Relaxed structures: Ga4AlAs5

Films of Ga4AlAs5 with (010) faces were cut to different thicknesses. Each has the bulk's composition, and bare surfaces. Indices refer to the conventional cell of the ordered crystal (Cm). On the cubic axes of the simpler crystal in which Al and Ga aren't told apart, (010) is of the type {110}. The in-plane lattice was held at the bulk's, and all atoms relaxed.

The (010) surface of Ga4AlAs5 (Cm), 4.0 Å film, relaxed in LDA (GPAW):
20
Lattice="11.9419 0.0004 0 -2.6484 9.388 0 0 0 14.993" pbc="T T F"
As 10.415 0.544 6.238
As 5.087 2.422 6.249
As -0.192 4.304 6.26
As 6.426 6.173 6.252
As 1.124 8.046 6.268
Ga 3.516 0.865 7.234
Ga 10.169 2.741 7.223
Al 4.86 4.618 7.248
Ga -0.462 6.499 7.247
Ga 6.188 8.382 7.216
Ga 6.833 1.805 7.746
Al -2.435 9.312 7.745
Ga 1.541 3.688 7.777
Ga 8.163 5.559 7.759
Ga 2.873 7.435 7.77
As 1.779 1.479 8.741
As 8.419 3.352 8.725
As 9.734 7.116 8.744
As 4.454 8.998 8.733
As 3.12 5.238 8.755

The (010) surface of Ga4AlAs5 (Cm), 6.0 Å film, relaxed in LDA (GPAW):
30
Lattice="11.9419 0.0004 0 -2.6484 9.388 0 0 0 16.986" pbc="T T F"
As 10.639 0.459 6.275
As 5.339 2.34 6.26
As 0.037 4.212 6.266
As 6.667 6.094 6.261
As 1.361 7.969 6.266
Ga 3.522 0.872 6.877
Ga 10.158 2.745 6.89
Al 4.847 4.626 6.881
Ga -0.461 6.498 6.882
Ga 6.174 8.374 6.886
Al 11.688 0.087 8.493
As 1.79 1.473 8.493
Ga 6.37 1.976 8.493
As 8.418 3.36 8.493
Ga 1.08 3.84 8.493
As 3.123 5.238 8.493
Ga 7.703 5.722 8.493
As 9.751 7.112 8.493
Ga 2.401 7.606 8.493
As 4.442 8.995 8.493
Ga 3.522 0.872 10.109
Ga 10.158 2.745 10.096
Al 4.847 4.626 10.105
Ga -0.461 6.498 10.104
Ga 6.174 8.374 10.1
As 10.639 0.459 10.711
As 5.339 2.34 10.726
As 0.037 4.212 10.72
As 6.667 6.094 10.725
As 1.361 7.969 10.72

The (010) surface of Ga4AlAs5 (Cm), 8.0 Å film, relaxed in LDA (GPAW):
40
Lattice="11.9419 0.0004 0 -2.6484 9.388 0 0 0 18.9789" pbc="T T F"
As 10.63 0.464 6.238
As 5.338 2.335 6.24
As 6.671 6.092 6.245
As 0.038 4.215 6.25
As 1.36 7.967 6.254
Ga 3.577 0.85 6.977
Ga 10.214 2.728 6.981
Al 4.917 4.599 6.99
Ga -0.404 6.478 6.983
Ga 6.231 8.355 6.977
Al 11.779 0.057 8.356
Ga 6.483 1.931 8.371
Ga 1.186 3.807 8.381
Ga 7.817 5.687 8.377
Ga 2.51 7.562 8.381
As 1.847 1.45 8.546
As 8.488 3.335 8.547
As 4.511 8.969 8.55
As 3.192 5.21 8.558
As 9.816 7.098 8.55
As 10.488 0.516 10.421
As 5.169 2.404 10.429
As -0.135 4.275 10.429
As 6.494 6.144 10.433
As 1.193 8.029 10.432
Ga 3.17 0.993 10.602
Ga 9.805 2.868 10.598
Al 4.484 4.751 10.623
Ga -0.812 6.625 10.608
Ga 5.833 8.501 10.598
Ga 6.891 1.784 11.996
Ga 1.584 3.66 12.002
Ga 8.223 5.545 12.002
Ga 2.919 7.422 11.998
Al -2.378 9.293 11.989
As 2.025 1.398 12.734
As 8.656 3.274 12.725
As 3.334 5.158 12.741
As -1.957 7.028 12.738
As 4.684 8.909 12.729
